Zr3Rh2PdAlIn2 (Amm2)

This crystal was modelled from Zr3Rh2PdAl3 (P-62m) by replacing 66.7% of the Al by In in an ordered pattern.

How was it computed?
Structure relaxed by r2SCAN in a DFT program. Relaxed separately: PBEsol and the machine-learned potential SevenNet-l3i5.

Computing times, on virtual CPUs of a shared AMD EPYC server
Method | k-points | One run
r2SCAN | 6×6×10 | 2.4 min on 1 CPU
PBEsol | 6×6×10 | 85 s on 1 CPU
SevenNet-l3i5 | n/a | under 1 s on 1 CPU
One run is the wall time to compute the 9-atom cell from scratch, at fixed geometry with those k-points, plus any analysis of its bands, orbitals and charges, which differs between methods.

r2SCAN: This metal's shear constants change too much with the k-mesh or smearing to give. The density of states is a broadened average over interpolated bands, and can be 20% or more from the value at the Fermi level itself.

Where are the atoms?
The crystal is orthorhombic, Amm2 (No. 38), with a = 3.434 Å, b = 13.071 Å, c = 7.421 Å. Its sites are In 4e (1/2, 0.1338, 0.136); Al 2b (1/2, 0, 0.732); Zr 4d (0, 0.3039, 0.290), 2a (0, 0, 0.414); Rh 4e (1/2, 0.3387, 0.012); Pd 2a (0, 0, 0.978).

What is known of its stability?
At 0 K, PBEsol finds no imaginary vibration at the zone centre, though SevenNet-l3i5 finds it unstable, with imaginary vibration in a supercell of 18 atoms (down to 39i cm⁻¹). Its r2SCAN energy of mixing from Zr3Rh2PdAl3 and Zr3Rh2PdIn3 in the P-62m structure is −10 meV/atom.

What does the calculation predict?
Property | r2SCAN | PBEsol | SevenNet-l3i5
Formation energy (eV/atom) | −0.805 | −0.746 | −0.740
Volume per atom (Å³) | 18.50 | 18.08 | 19.23
Bulk modulus (GPa) | 138 | 143 | 98
Density of states within 0.4 eV of E_F (states/eV per atom) | 0.47 | 0.51 | n/a

It has no band gap in r2SCAN.